Relaxed structures: Cs6OCl4

In Cs6OCl4, every Cl atom was replaced by Br or I. Each began in the structure of Cs6OCl4, and the atoms and the lattice relaxed within its symmetry.

Cs6OBr4 (R-3c), relaxed in PBE (VASP):
{"group": "R-3c", "cell": {"a": 14.036, "c": 17.654}, "sites": [["Br", "6a", 0, 0, 0.25], ["Br", "18e", 0, 0.3803, 0.75], ["Cs", "36f", 0.0305, 0.1823, 0.9041], ["O", "6b", 0, 0, 0]]}

Cs6OBr4 (R-3c), held on the lattice of Cs6OCl4, relaxed in PBE (VASP):
{"group": "R-3c", "cell": {"a": 13.579, "c": 16.95}, "sites": [["Br", "6a", 0, 0, 0.25], ["Br", "18e", 0, 0.3779, 0.75], ["Cs", "36f", 0.0305, 0.1867, 0.9023], ["O", "6b", 0, 0, 0]]}
